Relaxed structures: Pb3O4

In Pb3O4, one Pb atom in 12 (6-fold site) was replaced by Sr, Y or Rh. All runs used one cell of 28 atoms, in which the atoms and the lattice relaxed.

Sr substituting for Pb (6-fold site) in Pb3O4 (P42/mbc), 1 in 12, spin-polarized, relaxed in r2SCAN:
{"group": "C222", "cell": {"a": 12.429, "b": 12.649, "c": 6.803}, "sites": [["O", "4e", 0.1694, 0, 0], ["O", "4f", 0.1732, 0, 0.5], ["O", "4g", 0, 0.3221, 0], ["O", "4h", 0, 0.3094, 0.5], ["O", "8l", 0.0141, 0.1122, 0.2487], ["O", "8l", 0.1215, 0.4666, 0.7785], ["Pb", "2a", 0, 0, 0], ["Pb", "2b", 0, 0.5, 0], ["Pb", "2d", 0, 0, 0.5], ["Pb", "8l", 0.093, 0.2593, 0.7496], ["Pb", "8l", 0.2466, 0.0878, 0.2438], ["Sr", "2c", 0, 0.5, 0.5]]}

Sr substituting for Pb (6-fold site) in Pb3O4 (P42/mbc), 1 in 12, spin-polarized, relaxed in PBEsol (doubtful):
{"group": "C222", "cell": {"a": 12.346, "b": 12.508, "c": 6.842}, "sites": [["O", "4e", 0.171, 0, 0], ["O", "4f", 0.1748, 0, 0.5], ["O", "4g", 0, 0.3221, 0], ["O", "4h", 0, 0.3094, 0.5], ["O", "8l", 0.0173, 0.1129, 0.249], ["O", "8l", 0.1219, 0.466, 0.7765], ["Pb", "2a", 0, 0, 0], ["Pb", "2b", 0, 0.5, 0], ["Pb", "2d", 0, 0, 0.5], ["Pb", "8l", 0.0945, 0.261, 0.749], ["Pb", "8l", 0.2454, 0.0892, 0.2444], ["Sr", "2c", 0, 0.5, 0.5]]}

Sr substituting for Pb (6-fold site) in Pb3O4 (P42/mbc), 1 in 12, spin-polarized, relaxed in r2SCAN+rVV10:
{"group": "C222", "cell": {"a": 12.256, "b": 12.487, "c": 6.777}, "sites": [["O", "4e", 0.1709, 0, 0], ["O", "4f", 0.1748, 0, 0.5], ["O", "4g", 0, 0.3208, 0], ["O", "4h", 0, 0.3083, 0.5], ["O", "8l", 0.0164, 0.1133, 0.2488], ["O", "8l", 0.1225, 0.4647, 0.7781], ["Pb", "2a", 0, 0, 0], ["Pb", "2b", 0, 0.5, 0], ["Pb", "2d", 0, 0, 0.5], ["Pb", "8l", 0.096, 0.2595, 0.7495], ["Pb", "8l", 0.2467, 0.091, 0.244], ["Sr", "2c", 0, 0.5, 0.5]]}

Y substituting for Pb (6-fold site) in Pb3O4 (P42/mbc), 1 in 12, relaxed in r2SCAN:
{"group": "C222", "cell": {"a": 12.564, "b": 12.611, "c": 6.668}, "sites": [["O", "4e", 0.1706, 0, 0], ["O", "4f", 0.1724, 0, 0.5], ["O", "4g", 0, 0.3269, 0], ["O", "4h", 0, 0.3225, 0.5], ["O", "8l", 0.0168, 0.1133, 0.2498], ["O", "8l", 0.1169, 0.4789, 0.7581], ["Pb", "2a", 0, 0, 0], ["Pb", "2b", 0, 0.5, 0], ["Pb", "2d", 0, 0, 0.5], ["Pb", "8l", 0.0942, 0.2592, 0.7476], ["Pb", "8l", 0.2441, 0.0921, 0.2471], ["Y", "2c", 0, 0.5, 0.5]]}

Y substituting for Pb (6-fold site) in Pb3O4 (P42/mbc), 1 in 12, relaxed in PBEsol:
{"group": "C222", "cell": {"a": 12.463, "b": 12.5, "c": 6.703}, "sites": [["O", "4e", 0.1718, 0, 0], ["O", "4f", 0.1735, 0, 0.5], ["O", "4g", 0, 0.326, 0], ["O", "4h", 0, 0.3226, 0.5], ["O", "8l", 0.0192, 0.1142, 0.2498], ["O", "8l", 0.117, 0.4767, 0.7566], ["Pb", "2a", 0, 0, 0], ["Pb", "2b", 0, 0.5, 0], ["Pb", "2d", 0, 0, 0.5], ["Pb", "8l", 0.0954, 0.2603, 0.7472], ["Pb", "8l", 0.2436, 0.0931, 0.2475], ["Y", "2c", 0, 0.5, 0.5]]}

Y substituting for Pb (6-fold site) in Pb3O4 (P42/mbc), 1 in 12, relaxed in r2SCAN+rVV10:
{"group": "C222", "cell": {"a": 12.428, "b": 12.467, "c": 6.639}, "sites": [["O", "4e", 0.1717, 0, 0], ["O", "4f", 0.1735, 0, 0.5], ["O", "4g", 0, 0.3257, 0], ["O", "4h", 0, 0.3213, 0.5], ["O", "8l", 0.0186, 0.1144, 0.2497], ["O", "8l", 0.1179, 0.477, 0.758], ["Pb", "2a", 0, 0, 0], ["Pb", "2b", 0, 0.5, 0], ["Pb", "2d", 0, 0, 0.5], ["Pb", "8l", 0.0967, 0.259, 0.7476], ["Pb", "8l", 0.2442, 0.0946, 0.2471], ["Y", "2c", 0, 0.5, 0.5]]}

Rh substituting for Pb (6-fold site) in Pb3O4 (P42/mbc), 1 in 12, spin-polarized, relaxed in r2SCAN:
{"group": "C222", "cell": {"a": 12.451, "b": 12.509, "c": 6.531}, "sites": [["O", "4e", 0.1746, 0, 0], ["O", "4f", 0.1727, 0, 0.5], ["O", "4g", 0, 0.3266, 0], ["O", "4h", 0, 0.3421, 0.5], ["O", "8l", 0.019, 0.1165, 0.2515], ["O", "8l", 0.1078, 0.4869, 0.7306], ["Pb", "2a", 0, 0, 0], ["Pb", "2b", 0, 0.5, 0], ["Pb", "2d", 0, 0, 0.5], ["Pb", "8l", 0.096, 0.2631, 0.7445], ["Pb", "8l", 0.2452, 0.0975, 0.2547], ["Rh", "2c", 0, 0.5, 0.5]]}

Rh substituting for Pb (6-fold site) in Pb3O4 (P42/mbc), 1 in 12, spin-polarized, relaxed in PBEsol:
{"group": "C222", "cell": {"a": 12.316, "b": 12.431, "c": 6.571}, "sites": [["O", "4e", 0.1763, 0, 0], ["O", "4f", 0.1741, 0, 0.5], ["O", "4g", 0, 0.3251, 0], ["O", "4h", 0, 0.3416, 0.5], ["O", "8l", 0.0213, 0.1172, 0.2516], ["O", "8l", 0.1077, 0.4858, 0.7271], ["Pb", "2a", 0, 0, 0], ["Pb", "2b", 0, 0.5, 0], ["Pb", "2d", 0, 0, 0.5], ["Pb", "8l", 0.0971, 0.2637, 0.7438], ["Pb", "8l", 0.2448, 0.099, 0.2547], ["Rh", "2c", 0, 0.5, 0.5]]}

Rh substituting for Pb (6-fold site) in Pb3O4 (P42/mbc), 1 in 12, spin-polarized, relaxed in r2SCAN+rVV10:
{"group": "C222", "cell": {"a": 12.334, "b": 12.398, "c": 6.498}, "sites": [["O", "4e", 0.1756, 0, 0], ["O", "4f", 0.1736, 0, 0.5], ["O", "4g", 0, 0.3258, 0], ["O", "4h", 0, 0.341, 0.5], ["O", "8l", 0.0203, 0.1175, 0.2514], ["O", "8l", 0.1087, 0.486, 0.7307], ["Pb", "2a", 0, 0, 0], ["Pb", "2b", 0, 0.5, 0], ["Pb", "2d", 0, 0, 0.5], ["Pb", "8l", 0.098, 0.2626, 0.7444], ["Pb", "8l", 0.2456, 0.0997, 0.2547], ["Rh", "2c", 0, 0.5, 0.5]]}
